Relaxed structures: Hf4C3N

The amount of Y in Hf4C3N was varied, by putting it in place of one Hf atom (next to 4 C and 2 N) in cells of 32, 16 and 8 atoms. In each cell the atoms and the lattice relaxed.

Y substituting for Hf (next to 4 C and 2 N) in Hf4C3N (Pm-3m), 6.25% Y, relaxed in r2SCAN (VASP):
{"group": "I4/mmm", "cell": {"a": 9.261, "c": 9.237}, "sites": [["C", "8f", 0.25, 0.25, 0.25], ["C", "8i", 0, 0.2581, 0], ["C", "8j", 0, 0.2497, 0.5], ["Hf", "2b", 0, 0, 0.5], ["Hf", "4c", 0, 0.5, 0], ["Hf", "8h", 0.2492, 0.2492, 0.5], ["Hf", "16n", 0, 0.2506, 0.2501], ["N", "4d", 0, 0.5, 0.25], ["N", "4e", 0, 0, 0.2582], ["Y", "2a", 0, 0, 0]]}

Y substituting for Hf (next to 4 C and 2 N) in Hf4C3N (Pm-3m), 6.25% Y, relaxed in PBEsol (VASP):
{"group": "I4/mmm", "cell": {"a": 9.204, "c": 9.185}, "sites": [["C", "8f", 0.25, 0.25, 0.25], ["C", "8i", 0, 0.2576, 0], ["C", "8j", 0, 0.2497, 0.5], ["Hf", "2b", 0, 0, 0.5], ["Hf", "4c", 0, 0.5, 0], ["Hf", "8h", 0.2493, 0.2493, 0.5], ["Hf", "16n", 0, 0.2506, 0.2502], ["N", "4d", 0, 0.5, 0.25], ["N", "4e", 0, 0, 0.2576], ["Y", "2a", 0, 0, 0]]}

Y substituting for Hf (next to 4 C and 2 N) in Hf4C3N (Pm-3m), 12.5% Y, relaxed in r2SCAN (VASP):
{"group": "I4/mmm", "cell": {"a": 6.586, "c": 9.271}, "sites": [["C", "4d", 0, 0.5, 0.25], ["C", "8h", 0.2432, 0.2432, 0], ["Hf", "2a", 0, 0, 0], ["Hf", "4c", 0, 0.5, 0], ["Hf", "8f", 0.25, 0.25, 0.25], ["N", "4e", 0, 0, 0.2431], ["Y", "2b", 0, 0, 0.5]]}

Y substituting for Hf (next to 4 C and 2 N) in Hf4C3N (Pm-3m), 12.5% Y, relaxed in PBEsol (VASP):
{"group": "I4/mmm", "cell": {"a": 6.541, "c": 9.221}, "sites": [["C", "4d", 0, 0.5, 0.25], ["C", "8h", 0.2435, 0.2435, 0], ["Hf", "2a", 0, 0, 0], ["Hf", "4c", 0, 0.5, 0], ["Hf", "8f", 0.25, 0.25, 0.25], ["N", "4e", 0, 0, 0.2435], ["Y", "2b", 0, 0, 0.5]]}

Y substituting for Hf (next to 4 C and 2 N) in Hf4C3N (Pm-3m), 25% Y, relaxed in r2SCAN (VASP):
8
Lattice="4.7063 0 0 0 4.7063 0 0 0 4.6752" pbc="T T T"
Hf 0 0 0
C 2.353 0 0
C 0 2.353 0
Y 2.353 2.353 0
C 0 0 2.338
Hf 2.353 0 2.338
Hf 0 2.353 2.338
N 2.353 2.353 2.338

Y substituting for Hf (next to 4 C and 2 N) in Hf4C3N (Pm-3m), 25% Y, relaxed in PBEsol (VASP):
8
Lattice="4.6687 0 0 0 4.6687 0 0 0 4.6489" pbc="T T T"
Hf 0 0 0
C 2.334 0 0
C 0 2.334 0
Y 2.334 2.334 0
C 0 0 2.324
Hf 2.334 0 2.324
Hf 0 2.334 2.324
N 2.334 2.334 2.324
